Trigonal Sn7Si2C3 from first principles

Sn7Si2C3 was modelled from Ge7Si2C3 (P3m1; itself made from Ge by substitution) by replacing Ge by Sn.

Structure relaxed by r2SCAN in the program VASP. Relaxed separately: PBEsol (GPAW).

Computing times, on virtual CPUs of a shared Intel Xeon server
Method | k-points | One run
r2SCAN (VASP) | 9×9×2 | not given
PBEsol (GPAW) | 9×9×2 | 93 s on 6 CPUs
HSE06 (VASP) | 10×10×2 | not given
One run is the wall time to compute the 12-atom cell from scratch, at fixed geometry with those k-points, plus any analysis of its bands, orbitals and charges, which differs between methods. HSE06 (VASP) takes its exact exchange from every second k-point along each axis.

An atom moved by 1.1 Å as the cell relaxed, so its bonds may not be those that it was built with. The cell's proportions changed by 50% as it relaxed. A machine-learned potential finds that this structure, once disturbed, distorts and gains at least 82 meV per atom. The formation energy's elemental references include diamond-cubic C. Optical values are for the mean permittivity over polarisations, from direct transitions, broadened by 0.1 eV or more, and lack excitons, local fields and phonons. They have a k-mesh of their own (12×12×4), which can leave them a few per cent off. Free electrons have Gaussian fillings of 0.2 eV here, and an assumed damping of 0.1 eV. In tests on known metals, the reflectance of orange or red light was typically 5 points off, but up to 30 in coloured ones such as copper and gold. In tests on known crystals, the index and extinction at 193 nm were typically 0.1 off, and at times 0.6.

The crystal is trigonal (P3m1). Its primitive cell in extended XYZ format, in Å:
12
Lattice="3.3112 0 0 -1.6556 2.8676 0 0 0 27.406" pbc="T T T"
C 1.656 0.956 10.127
C 1.656 0.956 19.297
C 0 1.912 22.319
Si 0 1.912 9.567
Si 1.656 0.956 12.022
Sn 1.656 0.956 0.737
Sn 0 1.912 6.845
Sn 1.656 0.956 3.807
Sn 0 1.912 15.426
Sn 0 1.912 18.357
Sn 1.656 0.956 21.439
Sn 0 1.912 24.492

At 0 K, the machine-learned potential PET-OMAD-S finds it unstable, with imaginary vibration at the zone centre (down to 30i cm⁻¹). In r2SCAN it is unstable against its elements.

Property | r2SCAN | PBEsol
Formation energy (eV/atom) | 0.565 | 0.492
Volume per atom (Å³) | 21.69 | 20.18
Reflectance at 589 nm (%) | 60.7 | 72.5
Refractive index at 589 nm | 2.52 | 1.99
Extinction coefficient at 193 nm | 1.99 | 2.07

It has no band gap in r2SCAN. It has none in HSE06 either.